Relaxed structures from a DFT study of Sn on Mg's site in MgF2 (P42/mnm)

They can include metastable forms and reference structures, such as a clean host or a free molecule. Learned potentials proposed many of the starting structures, and made any amorphous part.

A periodic cell (F52Mg25Sn, charge -2), relaxed in DD-RSH-CAM:
78
Lattice="9.2388 0 -3.0447 0 4.6194 -9.1341 4.6194 9.2388 0" pbc="T T T"
Mg 6.894 6.95 -10.631
F 10.159 8.309 -10.607
F 8.361 10.103 -10.641
Mg 11.527 11.471 -10.554
F 10.146 12.947 -10.647
F 8.208 5.629 -10.274
F 1.624 6.265 -9.185
F 3.29 7.933 -9.176
Mg 4.643 9.289 -9.169
F 6.073 10.616 -9.172
F 7.894 12.41 -9.166
Mg 4.625 4.614 -9.137
F 10.683 6.031 -9.109
F 5.948 6.074 -9.115
F 7.788 7.904 -9.115
Mg 9.249 9.222 -9.11
F 10.635 10.599 -9.08
Sn 4.653 13.843 -9.135
Mg 9.256 4.582 -9.036
F 12.382 12.442 -9.04
F 13.016 10.089 -7.904
F 5.533 3.728 -7.669
F 5.524 8.274 -7.692
F 8.322 10.126 -7.673
F 3.743 5.509 -7.592
F 8.379 5.625 -7.58
Mg 2.385 6.946 -7.61
Mg 6.94 6.922 -7.63
F 10.137 8.338 -7.582
F 3.765 10.107 -7.614
Mg 6.938 11.559 -7.618
Mg 11.652 11.499 -7.464
F 1.116 3.153 -6.458
Mg 4.722 9.145 -6.164
F 3.447 3.109 -6.084
F 7.58 3.615 -6.098
Mg 4.707 4.571 -6.104
F 6.044 6.036 -6.095
F 10.618 6.073 -6.063
F 3.256 7.793 -6.109
F 7.835 7.819 -6.083
Mg 9.154 9.297 -6.077
F 6.321 10.216 -6.07
F 10.396 10.774 -6.109
Mg 9.163 4.715 -6.009
F 12.705 10.645 -5.696
Mg 2.216 2.351 -4.716
Mg 6.917 2.32 -4.573
F 10.121 3.75 -4.562
F 3.737 5.525 -4.594
Mg 2.318 6.929 -4.565
Mg 11.496 6.919 -4.565
F 5.495 8.225 -4.594
F 10.14 8.36 -4.592
F 5.544 3.74 -4.516
F 8.352 5.576 -4.485
Mg 6.937 6.933 -4.549
F 8.345 10.14 -4.501
F 0.881 3.789 -4.268
F 1.476 1.423 -3.133
F 3.245 3.253 -3.1
Mg 4.625 4.637 -3.068
F 6.096 5.944 -3.066
F 3.2 7.819 -3.069
F 7.943 7.776 -3.071
Mg 4.621 9.268 -3.132
F 5.999 1.442 -3.024
F 7.81 3.231 -3.019
Mg 9.241 4.564 -3.012
F 10.588 5.929 -3.003
F 12.271 7.587 -2.988
Mg 9.261 9.243 -3.044
F 5.693 8.216 -1.914
Mg 2.356 2.386 -1.623
F 3.721 5.545 -1.571
Mg 7 6.895 -1.554
F 3.741 0.911 -1.537
F 5.522 3.743 -1.542

A periodic cell (F52Mg25Sn, charge -1, net moment 1 μB), relaxed in DD-RSH-CAM:
78
Lattice="9.2388 0 -3.0447 0 4.6194 -9.1341 4.6194 9.2388 0" pbc="T T T"
Mg 6.919 6.915 -10.629
F 10.146 8.328 -10.617
F 8.327 10.117 -10.639
Mg 11.476 11.473 -10.614
F 10.135 12.948 -10.635
F 8.232 5.582 -10.181
Mg 4.669 9.289 -9.166
Mg 4.606 4.639 -9.129
F 5.938 6.085 -9.095
F 10.675 6.075 -9.096
F 1.653 6.209 -9.137
F 3.313 7.922 -9.146
F 7.792 7.883 -9.098
Mg 9.215 9.218 -9.114
F 6.065 10.65 -9.145
F 10.597 10.618 -9.11
F 7.868 12.445 -9.139
F 12.402 12.417 -9.1
Mg 9.238 4.613 -8.923
F 12.962 10.145 -7.777
F 5.523 3.739 -7.64
F 3.726 5.525 -7.574
Mg 6.925 6.933 -7.607
Mg 2.393 6.997 -7.58
F 10.143 8.337 -7.598
F 5.548 8.354 -7.646
F 3.729 10.147 -7.631
F 8.319 10.124 -7.621
Mg 11.534 11.541 -7.596
Mg 6.963 11.556 -7.582
F 8.333 5.553 -7.487
F 1.079 3.587 -6.976
Mg 4.667 9.251 -6.168
F 7.736 3.326 -6.123
Mg 4.66 4.605 -6.088
F 6.034 6.029 -6.089
F 10.622 6.002 -6.096
F 7.845 7.827 -6.087
F 3.256 7.853 -6.082
Mg 9.219 9.251 -6.091
F 6.14 10.533 -6.056
F 10.51 10.719 -6.138
F 3.367 3.138 -6.041
Mg 9.211 4.604 -6.01
F 12.8 10.279 -5.203
F 5.544 8.306 -4.69
Mg 2.345 2.315 -4.582
Mg 6.914 2.301 -4.597
F 5.559 3.732 -4.557
F 3.735 5.518 -4.581
Mg 2.319 6.927 -4.567
Mg 6.952 6.924 -4.569
Mg 11.486 6.859 -4.599
F 10.153 8.33 -4.602
F 10.15 3.708 -4.546
F 8.33 5.502 -4.532
F 8.356 10.117 -4.539
F 0.916 3.71 -4.4
Mg 4.637 9.245 -3.251
F 1.478 1.437 -3.08
F 3.281 3.237 -3.068
Mg 4.663 4.637 -3.064
F 6.088 5.97 -3.08
F 3.202 7.782 -3.083
F 7.941 7.771 -3.081
F 6.011 1.413 -3.041
F 7.817 3.2 -3.034
Mg 9.21 4.566 -3.013
F 10.565 5.936 -3.034
F 12.235 7.638 -3.04
Mg 9.274 9.218 -3.05
F 5.644 8.268 -2.002
Mg 2.401 2.379 -1.564
F 3.732 5.527 -1.563
Mg 6.96 6.939 -1.55
F 3.748 0.908 -1.545
F 5.552 3.737 -1.54
Sn 4.631 9.23 -0.017

A periodic cell (F52Mg25Sn, charge -1, atomic moments summing to 0.5 μB), relaxed in r2SCAN:
78
Lattice="9.2388 0 -3.0447 0 4.6194 -9.1341 4.6194 9.2388 0" pbc="T T T"
Mg 6.883 6.91 -10.633
F 10.14 8.286 -10.64
F 8.333 10.111 -10.643
Mg 11.456 11.494 -10.611
F 10.088 12.922 -10.573
F 8.052 5.491 -10.146
F 1.799 6.02 -9.152
Mg 4.652 9.283 -9.151
Mg 4.559 4.664 -9.119
F 5.851 6.133 -9.08
F 10.614 6.08 -9.1
F 3.279 7.922 -9.137
F 7.786 7.872 -9.108
Mg 9.217 9.197 -9.122
F 6.085 10.607 -9.143
F 10.6 10.591 -9.105
F 12.461 12.37 -9.094
F 7.834 12.469 -9.12
Sn 4.64 13.813 -9.143
Mg 9.216 4.617 -8.956
F 12.924 10.134 -7.719
F 5.541 3.734 -7.641
Mg 6.906 6.921 -7.607
Mg 2.372 6.961 -7.589
F 10.15 8.328 -7.596
F 5.536 8.355 -7.624
F 8.312 10.13 -7.628
F 3.707 10.182 -7.639
Mg 11.521 11.532 -7.599
Mg 6.95 11.552 -7.597
F 3.734 5.531 -7.521
F 8.305 5.53 -7.477
F 1.099 3.714 -7.141
Mg 4.628 9.263 -6.155
F 3.353 3.128 -6.054
F 7.79 3.248 -6.103
Mg 4.661 4.588 -6.075
F 6.024 6.01 -6.075
F 10.629 5.979 -6.099
F 7.833 7.834 -6.101
F 3.23 7.862 -6.08
Mg 9.201 9.253 -6.101
F 6.072 10.591 -6.076
F 10.511 10.71 -6.125
Mg 9.231 4.578 -6.024
F 12.767 10.127 -5.028
F 5.551 8.312 -4.701
F 10.127 8.308 -4.659
Mg 2.34 2.313 -4.58
Mg 6.913 2.283 -4.582
F 3.711 5.511 -4.581
F 8.32 5.481 -4.552
Mg 2.312 6.92 -4.566
Mg 6.953 6.92 -4.568
Mg 11.486 6.876 -4.591
F 0.935 3.71 -4.461
F 5.553 3.71 -4.547
F 10.154 3.661 -4.54
F 8.32 10.108 -4.536
Mg 4.643 9.234 -3.221
F 6.029 1.368 -3.056
F 1.395 1.481 -3.091
F 3.26 3.249 -3.071
Mg 4.643 4.644 -3.055
F 6.07 5.971 -3.067
F 8.018 7.7 -3.1
F 3.25 7.762 -3.076
Mg 9.301 9.176 -3.059
F 7.793 3.21 -3.035
Mg 9.208 4.553 -3.027
F 10.581 5.915 -3.042
F 12.047 7.823 -3.025
F 5.831 8.369 -2.048
F 3.77 0.917 -1.603
Mg 2.399 2.342 -1.566
F 5.528 3.726 -1.538
F 3.72 5.553 -1.535
Mg 6.977 6.929 -1.544
